RuC2 (Immm)

This crystal was derived from RuN2 (Pnnm) by replacing N by C.

How was it computed?
The geometry is from r2SCAN (our DFT code, 500 eV cutoff) under symmetry constraints. Values from the hybrid HSE06 (our DFT code) and PBEsol (our DFT code) follow a separate relaxation.

Computing times, on virtual CPUs of a shared AMD EPYC server
Method | k-points | One run
r2SCAN (our DFT code) | 9×8×14 | 38 s on 1 CPU
r2SCAN (VASP) | 9×8×14 | not given
PBEsol (our DFT code) | 9×8×14 | 24 s on 1 CPU
r2SCAN+rVV10 (VASP) | 9×8×14 | not given
TM (VASP) | 9×8×14 | not given
HSE06 (our DFT code) | 9×8×13 | 66 s on 4 CPUs
RPA@r2SCAN (VASP) | n/a | not given
PBEsol+DMFT (w2dynamics) | 16×16×16 | not given
One run is the wall time to compute the 6-atom cell from scratch, at fixed geometry with those k-points, plus any analysis of its bands, orbitals and charges, which differs between methods. The RPA's time for a cell covers about twenty starts of its program, on the primitive cell and several k-meshes, which count as one run. DMFT's k-points and times are for primitive cells, which can have fewer atoms, and one run covers its bands and all the iterations of its loop.

The cell's proportions changed by 26% as it relaxed. A machine-learned potential finds that this structure, once disturbed, distorts and gains at least 104 meV per atom. The formation energy's elemental references include diamond-cubic C. HSE06 tends to make a metal's bands too wide and its moments too large, so a GGA is often nearer to measurement. The density of states is a broadened average over interpolated bands, and can be 20% or more from the value at the Fermi level itself.

Where are the atoms?
The crystal is orthorhombic (Immm). Its 6-atom cell in POSCAR format:
RuC2
1.0
4.5068 0 0
0 4.4359 0
0 0 2.7806
C Ru
4 2
Direct
0.1497 0.5 0
0.8503 0.5 0
0.6497 0 0.5
0.3503 0 0.5
0 0 0
0.5 0.5 0.5

What does the calculation predict?
Property | Method and value
Formation energy (eV/atom) | r2SCAN gives 0.827, HSE06 gives 0.830, PBEsol gives 0.884
Volume per atom (Å³) | r2SCAN gives 9.26, HSE06 gives 9.06, PBEsol gives 8.93
Bulk modulus (GPa) | HSE06 gives 283, PBEsol gives 297
Density of states within 0.4 eV of E_F (states/eV per atom) | r2SCAN gives 0.26, HSE06 gives 0.12, PBEsol gives 0.31
Shear modulus (GPa) | HSE06 gives 189, PBEsol gives 173
Debye temperature from elasticity (K) | HSE06 gives 786, PBEsol gives 754

It has no band gap in r2SCAN, and the states at the Fermi level are mainly Ru d and C p. It has none in HSE06 either. Dynamical mean-field theory (PBEsol+DMFT in w2dynamics; U = 4.8 eV and J = 0.62 eV on Ru d) describes the paramagnet at 600 K. Such results depend on U and J. The paramagnet is a Fermi liquid. It has a mass enhancement of 1.1 and no large unscreened d moment.

What is known of its stability?
At 0 K, r2SCAN finds it unstable, with imaginary vibration at the zone centre (down to 370i cm⁻¹). In r2SCAN it is unstable against its elements. The RPA's numerical error is about 5 meV per atom in a crystal with a clear gap and 15 in one without, or at times three times that, so it doesn't resolve smaller differences. In RPA@r2SCAN (VASP), at the r2SCAN geometry, this crystal's formation energy from the elements is 0.917 eV/atom.